Computed properties of TaAsP (Cm)

TaAsP was built from NbAsP (Cm; itself made from NbAs2 by substitution) by replacing Nb by Ta.

The geometry is from PBEsol (GPAW, 450 eV cutoff) under symmetry constraints. Values from the machine-learned potential PET-MAD-S 1.6 follow a separate relaxation.

Computing times, on virtual CPUs of a shared server
Method | k-points | One run
PBEsol (GPAW) | 9×9×2 | 2.4 min on 4 CPUs
LAK (VASP) | 9×9×2 | not given
PET-MAD-S 1.6 | n/a | under 1 s on 1 CPU
One run is the wall time to compute the 12-atom cell from scratch, at fixed geometry with those k-points, plus any analysis of its bands, orbitals and charges, which differs between methods.

The density of states is a broadened average over interpolated bands, and can be 20% or more from the value at the Fermi level itself. The formation energy's elemental references include orthorhombic P.

data_TaAsP
_symmetry_space_group_name_H-M 'Cm'
_symmetry_Int_Tables_number 8
_cell_length_a 9.106
_cell_length_b 3.316
_cell_length_c 13.335
_cell_angle_alpha 90
_cell_angle_beta 96.88
_cell_angle_gamma 90
loop_
_atom_site_label
_atom_site_fract_x
_atom_site_fract_y
_atom_site_fract_z
P1 0.3698 0 0.2379
P2 0.1316 0 0.2626
P3 0.6454 0 0.0572
P4 0.1473 0 0.5465
As1 0.8509 0 0.4407
As2 0.8782 0 0.7362
As3 0.6237 0 0.7646
As4 0.3492 0 0.9516
Ta1 0.9403 0 0.1057
Ta2 0.5613 0 0.3956
Ta3 0.4425 0 0.5935
Ta4 0.0596 0 0.908

At 0 K, PET-MAD-S 1.6 finds no imaginary vibration in a supercell of 48 atoms.

Formation energy (eV/atom): PBEsol gives −0.633, PET-MAD-S 1.6 gives −0.623
Volume per atom (Å³): PBEsol gives 16.66, PET-MAD-S 1.6 gives 16.98
Bulk modulus (GPa): PET-MAD-S 1.6 gives 136
Density of states within 0.4 eV of E_F (states/eV per atom): PBEsol gives 0.12

It has no band gap in PBEsol.